Relaxed structures: MoCoAl10

In MoCoAl10, one Co atom in 4 was replaced by Ga or Pt. All runs used one cell of 48 atoms, in which the atoms and the lattice relaxed.

Ga substituting for Co in MoCoAl10 (R-3), 1 in 4, relaxed in LDA (VASP):
{"group": "R-3", "cell": {"a": 9.736, "c": 25.924}, "sites": [["Al", "6c", 0, 0, 0.1676], ["Al", "6c", 0, 0, 0.3307], ["Al", "18f", 0.0012, 0.502, 0.1673], ["Al", "18f", 0.0032, 0.6629, 0.4151], ["Al", "18f", 0.006, 0.8379, 0.9164], ["Al", "18f", 0.0065, 0.8298, 0.251], ["Al", "18f", 0.0092, 0.5063, 0.3303], ["Al", "18f", 0.0157, 0.1692, 0.4157], ["Co", "9e", 0, 0.5, 0], ["Ga", "3a", 0, 0, 0], ["Mo", "3b", 0, 0, 0.5], ["Mo", "9d", 0, 0.5, 0.5]]}

Pt substituting for Co in MoCoAl10 (R-3), 1 in 4, relaxed in LDA (VASP):
{"group": "R-3", "cell": {"a": 9.733, "c": 25.756}, "sites": [["Al", "6c", 0, 0, 0.1671], ["Al", "6c", 0, 0, 0.3302], ["Al", "18f", 0.0006, 0.6773, 0.2515], ["Al", "18f", 0.0013, 0.5008, 0.167], ["Al", "18f", 0.0034, 0.1773, 0.2511], ["Al", "18f", 0.0058, 0.1667, 0.9166], ["Al", "18f", 0.0073, 0.5051, 0.3304], ["Al", "18f", 0.0132, 0.8437, 0.4152], ["Co", "9e", 0, 0.5, 0], ["Mo", "3b", 0, 0, 0.5], ["Mo", "9d", 0, 0.5, 0.5], ["Pt", "3a", 0, 0, 0]]}
